Relaxed structures: C12H4N2Se2

In C12H4N2Se2, every N atom was replaced by P, As or Sb. Each began in the structure of C12H4N2Se2, and the atoms and the lattice relaxed within its symmetry.

C12H4N2Se2 (P-1), relaxed in r2SCAN+rVV10:
{"group": "P-1", "cell": {"a": 3.853, "b": 7.862, "c": 16.988, "alpha": 96.88, "beta": 96.43, "gamma": 95.75}, "sites": [["C", "2i", 0.0235, 0.8343, 0.1474], ["C", "2i", 0.0414, 0.1073, 0.774], ["C", "2i", 0.0788, 0.7916, 0.2849], ["C", "2i", 0.189, 0.9573, 0.7558], ["C", "2i", 0.2079, 0.9211, 0.5972], ["C", "2i", 0.2454, 0.8793, 0.6764], ["C", "2i", 0.2887, 0.7949, 0.5419], ["C", "2i", 0.2984, 0.8403, 0.8119], ["C", "2i", 0.3238, 0.8355, 0.8956], ["C", "2i", 0.3634, 0.7195, 0.6846], ["C", "2i", 0.3985, 0.6962, 0.7678], ["C", "2i", 0.4447, 0.6894, 0.9184], ["H", "2i", 0.1279, 0.0417, 0.581], ["H", "2i", 0.2542, 0.9353, 0.9386], ["H", "2i", 0.285, 0.7941, 0.4782], ["H", "2i", 0.4893, 0.6569, 0.9783], ["N", "2i", 0.0869, 0.7839, 0.0843], ["N", "2i", 0.1876, 0.7072, 0.3313], ["Se", "2i", 0.424, 0.6032, 0.5881], ["Se", "2i", 0.4596, 0.4615, 0.1681]]}

C12H4P2Se2 (P-1), relaxed in rVV10:
{"group": "P-1", "cell": {"a": 3.933, "b": 8.429, "c": 17.361, "alpha": 87.9, "beta": 85.5, "gamma": 84.66}, "sites": [["C", "2i", 0.0381, 0.8381, 0.2827], ["C", "2i", 0.1007, 0.9115, 0.1507], ["C", "2i", 0.1455, 0.9538, 0.2272], ["C", "2i", 0.2549, 0.0843, 0.4024], ["C", "2i", 0.2774, 0.0941, 0.2468], ["C", "2i", 0.3118, 0.1461, 0.3254], ["C", "2i", 0.3364, 0.1815, 0.4586], ["C", "2i", 0.4028, 0.219, 0.1942], ["C", "2i", 0.4052, 0.6145, 0.9084], ["C", "2i", 0.4421, 0.2961, 0.3195], ["C", "2i", 0.457, 0.2453, 0.1128], ["C", "2i", 0.4997, 0.6595, 0.761], ["H", "2i", 0.1562, 0.9697, 0.4166], ["H", "2i", 0.3205, 0.1597, 0.5207], ["H", "2i", 0.3304, 0.5705, 0.9662], ["H", "2i", 0.3983, 0.1615, 0.0706], ["P", "2i", 0.0318, 0.8492, 0.0698], ["P", "2i", 0.0783, 0.3002, 0.6613], ["Se", "2i", 0.3291, 0.4935, 0.822], ["Se", "2i", 0.4955, 0.6272, 0.5833]]}

C12H4P2Se2 (P-1), relaxed in r2SCAN+rVV10:
{"group": "P-1", "cell": {"a": 3.912, "b": 8.449, "c": 17.436, "alpha": 88.22, "beta": 85.17, "gamma": 84.49}, "sites": [["C", "2i", 0.0494, 0.8381, 0.2833], ["C", "2i", 0.1105, 0.9106, 0.1525], ["C", "2i", 0.1552, 0.953, 0.2283], ["C", "2i", 0.267, 0.0827, 0.4019], ["C", "2i", 0.2858, 0.0922, 0.2478], ["C", "2i", 0.3221, 0.1435, 0.3256], ["C", "2i", 0.3507, 0.18, 0.4571], ["C", "2i", 0.4063, 0.6163, 0.905], ["C", "2i", 0.4086, 0.2163, 0.1957], ["C", "2i", 0.4518, 0.2922, 0.32], ["C", "2i", 0.4588, 0.2437, 0.1151], ["C", "2i", 0.4929, 0.6633, 0.7598], ["H", "2i", 0.1669, 0.9697, 0.4163], ["H", "2i", 0.3348, 0.1591, 0.5186], ["H", "2i", 0.335, 0.5713, 0.9622], ["H", "2i", 0.3989, 0.1615, 0.0729], ["P", "2i", 0.0441, 0.8489, 0.0724], ["P", "2i", 0.0652, 0.2986, 0.6615], ["Se", "2i", 0.3289, 0.4995, 0.8196], ["Se", "2i", 0.4848, 0.6326, 0.5847]]}

C12H4Sb2Se2 (P-1), relaxed in rVV10:
{"group": "P-1", "cell": {"a": 3.496, "b": 9.549, "c": 17.477, "alpha": 75.73, "beta": 86.16, "gamma": 79.63}, "sites": [["C", "2i", 0.164, 0.177, 0.5417], ["C", "2i", 0.1997, 0.2117, 0.6826], ["C", "2i", 0.2337, 0.2142, 0.7629], ["C", "2i", 0.2675, 0.2614, 0.2884], ["C", "2i", 0.2847, 0.2582, 0.1516], ["C", "2i", 0.3454, 0.169, 0.232], ["C", "2i", 0.3455, 0.0546, 0.5942], ["C", "2i", 0.365, 0.0714, 0.6723], ["C", "2i", 0.3688, 0.1917, 0.9093], ["C", "2i", 0.4201, 0.0746, 0.8045], ["C", "2i", 0.4929, 0.0649, 0.8851], ["C", "2i", 0.4979, 0.0208, 0.2506], ["H", "2i", 0.1064, 0.1893, 0.48], ["H", "2i", 0.3542, 0.0329, 0.0756], ["H", "2i", 0.4009, 0.2123, 0.9667], ["H", "2i", 0.461, 0.954, 0.576], ["Sb", "2i", 0.2283, 0.6561, 0.9143], ["Sb", "2i", 0.287, 0.6487, 0.6702], ["Se", "2i", 0.0073, 0.663, 0.4116], ["Se", "2i", 0.1239, 0.3477, 0.8276]]}

C12H4Sb2Se2 (P-1), relaxed in r2SCAN+rVV10:
{"group": "P-1", "cell": {"a": 3.442, "b": 9.482, "c": 17.493, "alpha": 76.45, "beta": 86.7, "gamma": 80.46}, "sites": [["C", "2i", 0.1492, 0.1691, 0.5431], ["C", "2i", 0.1828, 0.2063, 0.6822], ["C", "2i", 0.215, 0.211, 0.7618], ["C", "2i", 0.2738, 0.2624, 0.2894], ["C", "2i", 0.2879, 0.2563, 0.1529], ["C", "2i", 0.3337, 0.0481, 0.5949], ["C", "2i", 0.3412, 0.1938, 0.9066], ["C", "2i", 0.3514, 0.1698, 0.2329], ["C", "2i", 0.352, 0.0664, 0.6723], ["C", "2i", 0.4037, 0.0732, 0.8033], ["C", "2i", 0.4712, 0.0663, 0.8834], ["C", "2i", 0.4899, 0.9768, 0.7489], ["H", "2i", 0.0934, 0.1804, 0.4817], ["H", "2i", 0.3678, 0.2168, 0.9635], ["H", "2i", 0.3763, 0.0295, 0.0769], ["H", "2i", 0.4526, 0.9484, 0.5763], ["Sb", "2i", 0.2252, 0.659, 0.9111], ["Sb", "2i", 0.2751, 0.647, 0.6708], ["Se", "2i", 0.0219, 0.6729, 0.4107], ["Se", "2i", 0.1003, 0.3441, 0.8253]]}
